Relaxed structures: TiWRuCu

In TiWRuCu, every Cu atom was replaced by Ag or Ir. Each began in the structure of TiWRuCu, and the atoms and the lattice relaxed within its symmetry.

TiWRuAg (P4mm), relaxed in r2SCAN:
{"group": "P4mm", "cell": {"a": 3.097, "c": 6.634}, "sites": [["Ag", "1a", 0, 0, 0.8724], ["Ru", "1b", 0.5, 0.5, 0.1545], ["Ti", "1b", 0.5, 0.5, 0.6156], ["W", "1a", 0, 0, 0.3575]]}

TiWRuAg (P4mm), relaxed in PBEsol:
{"group": "P4mm", "cell": {"a": 3.089, "c": 6.522}, "sites": [["Ag", "1a", 0, 0, 0.8714], ["Ru", "1b", 0.5, 0.5, 0.1526], ["Ti", "1b", 0.5, 0.5, 0.6168], ["W", "1a", 0, 0, 0.3592]]}

TiWRuAg (P4mm), relaxed in r2SCAN+SOC:
{"group": "P4mm", "cell": {"a": 3.096, "c": 6.631}, "sites": [["Ag", "1a", 0, 0, 0.8724], ["Ru", "1b", 0.5, 0.5, 0.1543], ["Ti", "1b", 0.5, 0.5, 0.6158], ["W", "1a", 0, 0, 0.3574]]}

TiWRuIr (P4mm), relaxed in PBEsol:
{"group": "P4mm", "cell": {"a": 3.035, "c": 6.423}, "sites": [["Ir", "1a", 0, 0, 0.8483], ["Ru", "1b", 0.5, 0.5, 0.1492], ["Ti", "1b", 0.5, 0.5, 0.6329], ["W", "1a", 0, 0, 0.3695]]}

TiWRuIr (P4mm), relaxed in r2SCAN+SOC:
{"group": "P4mm", "cell": {"a": 3.045, "c": 6.49}, "sites": [["Ir", "1a", 0, 0, 0.8488], ["Ru", "1b", 0.5, 0.5, 0.1499], ["Ti", "1b", 0.5, 0.5, 0.633], ["W", "1a", 0, 0, 0.3683]]}

TiWRuIr (P4mm), held on the lattice of TiWRuCu, relaxed in r2SCAN:
{"group": "P4mm", "cell": {"a": 3.123, "c": 5.871}, "sites": [["Ir", "1a", 0, 0, 0.8498], ["Ru", "1b", 0.5, 0.5, 0.1494], ["Ti", "1b", 0.5, 0.5, 0.6404], ["W", "1a", 0, 0, 0.3604]]}

TiWRuIr (P4mm), held on the lattice of TiWRuCu, relaxed in PBEsol:
{"group": "P4mm", "cell": {"a": 3.11, "c": 5.825}, "sites": [["Ir", "1a", 0, 0, 0.8507], ["Ru", "1b", 0.5, 0.5, 0.1475], ["Ti", "1b", 0.5, 0.5, 0.6398], ["W", "1a", 0, 0, 0.3621]]}

TiWRuIr (P4mm), held on the lattice of TiWRuCu, relaxed in r2SCAN+SOC:
{"group": "P4mm", "cell": {"a": 3.124, "c": 5.868}, "sites": [["Ir", "1a", 0, 0, 0.8505], ["Ru", "1b", 0.5, 0.5, 0.1488], ["Ti", "1b", 0.5, 0.5, 0.6399], ["W", "1a", 0, 0, 0.3607]]}
